Tetragonal BaAu3Ga from first principles

BaAu3Ga was derived from BaAu3Si (I4mm) by replacing Si by Ga.

r2SCAN: meta-GGA DFT (our DFT code), gave the structure
PBEsol: plane-wave DFT (our DFT code), relaxed for itself

Computing times, on virtual CPUs of a shared AMD EPYC server
Method | k-points | One run
r2SCAN (our DFT code) | 9×9×9 | 84 s on 1 CPU
r2SCAN (VASP) | 9×9×9 | not given
PBEsol (our DFT code) | 9×9×9 | 42 s on 1 CPU
r2SCAN+SOC (our DFT code) | 9×9×9 | 99 s on 2 CPUs
TM (VASP) | 9×9×9 | not given
HSE06 (our DFT code) | 7×7×7 | 74 s on 6 CPUs
One run is the wall time to compute the 5-atom cell from scratch, at fixed geometry with those k-points, plus any analysis of its bands, orbitals and charges, which differs between methods.

The plasma energy is the unscreened one, from the bands' slopes on the Fermi surface, which was sampled on a fine grid of its own, and not on the k-mesh. It is not the plasmon's energy, which is shifted by transitions between bands. Among metals that have been measured, Drude fits to optical data mostly come within 10% of such values for simple and noble metals. They are up to about 40% lower for transition metals and their compounds, and lower still for strongly correlated ones. The mean over directions is a root mean square. Spin-orbit coupling can matter with Au: in tests on metals with 5d elements, it lowered the plasma energy by 5% typically and 17% at most. The product ρλ of resistivity and mean free path follows from the Fermi surface alone, which was sampled on a fine grid of its own, and not on the k-mesh. It assumes one mean free path λ for all electrons, and gives neither ρ nor λ by itself. The smaller it is, the less resistivity a thin film's or wire's surfaces add. As a guide to real films it is rough: among metals that have been measured, fits to resistivity against thickness match it for some, and are larger for most, at times tenfold. The mean over directions is a harmonic one. Spin-orbit coupling can matter with Au: in tests on W and Pt, it raised ρλ by 10 to 25%.

The crystal is tetragonal (I4mm). Its primitive cell in JSON:
{"lattice_angstrom": [[0.0, -4.8433, 0.0], [-4.8433, 0.0, 0.0], [2.4216, -2.4216, -5.0275]], "species": ["Ga", "Ba", "Au", "Au", "Au"], "fractional": [[0.6508, 0.3492, 0.6984], [0.0034, 0.9966, 0.9933], [0.4003, 0.5997, 0.1994], [0.7442, 0.7558, 0.5115], [0.2442, 0.2558, 0.5115]]}

Method | Formation energy (eV/atom) | Volume per atom (Å³) | Drude plasma energy (mean over directions), in eV | Resistivity times mean free path, ρλ (mean over directions), in 10⁻¹⁶ Ω m²
r2SCAN | −0.619 | 23.59 | 4.04 | 20.9
PBEsol | −0.541 | 22.71 | 4.40 | 16.6

It has no band gap in r2SCAN. It has none in HSE06 either.

At 0 K, PBEsol finds an imaginary vibration in a supercell of 135 atoms, which may only come from too few k-points.